Relaxed structures: MnTiO3

In MnTiO3, one Ti atom in 8 was replaced by V, In or Sb. All runs used one cell of 40 atoms, in which the atoms and the lattice relaxed.

V substituting for Ti in MnTiO3 (R-3), 1 in 8, spin-polarized, relaxed in PBE (VASP):
{"group": "R3", "cell": {"a": 10.26, "c": 14.31}, "sites": [["Mn", "3a", 0, 0, 0.3574], ["Mn", "3a", 0, 0, 0.6427], ["Mn", "9b", 0.0017, 0.5016, 0.6433], ["Mn", "9b", 0.1671, 0.8323, 0.6899], ["O", "9b", 0.008, 0.8215, 0.5786], ["O", "9b", 0.0081, 0.3227, 0.5787], ["O", "9b", 0.011, 0.8518, 0.245], ["O", "9b", 0.019, 0.6741, 0.0881], ["O", "9b", 0.0196, 0.1745, 0.0884], ["O", "9b", 0.1546, 0.4804, 0.0886], ["O", "9b", 0.1573, 0.0091, 0.7557], ["O", "9b", 0.1722, 0.1541, 0.911], ["Ti", "3a", 0, 0, 0.1469], ["Ti", "9b", 0.1667, 0.3338, 0.1869], ["Ti", "9b", 0.1678, 0.3359, 0.4799], ["V", "3a", 0, 0, 0.8508]]}

In substituting for Ti in MnTiO3 (R-3), 1 in 8, spin-polarized, relaxed in PBE (VASP):
{"group": "R3", "cell": {"a": 10.347, "c": 14.293}, "sites": [["In", "3a", 0, 0, 0.8593], ["Mn", "3a", 0, 0, 0.356], ["Mn", "3a", 0, 0, 0.6441], ["Mn", "9b", 0, 0.4985, 0.3545], ["Mn", "9b", 0.169, 0.831, 0.9758], ["O", "9b", 0.0049, 0.8256, 0.5764], ["O", "9b", 0.0058, 0.3204, 0.5782], ["O", "9b", 0.0135, 0.8547, 0.2444], ["O", "9b", 0.0165, 0.6717, 0.0889], ["O", "9b", 0.0192, 0.1742, 0.0876], ["O", "9b", 0.1575, 0.4813, 0.0876], ["O", "9b", 0.1628, 0.6943, 0.5865], ["O", "9b", 0.1664, 0.0077, 0.7529], ["Ti", "3a", 0, 0, 0.1451], ["Ti", "9b", 0, 0.5008, 0.853], ["Ti", "9b", 0.0046, 0.5019, 0.1462]]}

Sb substituting for Ti in MnTiO3 (R-3), 1 in 8, spin-polarized, relaxed in PBE (VASP):
{"group": "R3", "cell": {"a": 10.391, "c": 14.345}, "sites": [["Mn", "3a", 0, 0, 0.3565], ["Mn", "3a", 0, 0, 0.6394], ["Mn", "9b", 0.0012, 0.5009, 0.3573], ["Mn", "9b", 0.1678, 0.3391, 0.9764], ["O", "9b", 0.004, 0.8239, 0.5761], ["O", "9b", 0.0059, 0.3203, 0.5772], ["O", "9b", 0.0134, 0.8547, 0.2444], ["O", "9b", 0.0193, 0.1738, 0.0883], ["O", "9b", 0.0202, 0.6743, 0.0887], ["O", "9b", 0.1576, 0.4816, 0.0877], ["O", "9b", 0.1649, 0.6922, 0.584], ["O", "9b", 0.1664, 0.015, 0.7542], ["Sb", "3a", 0, 0, 0.8552], ["Ti", "3a", 0, 0, 0.1455], ["Ti", "9b", 0.0022, 0.5004, 0.853], ["Ti", "9b", 0.0088, 0.5064, 0.1471]]}
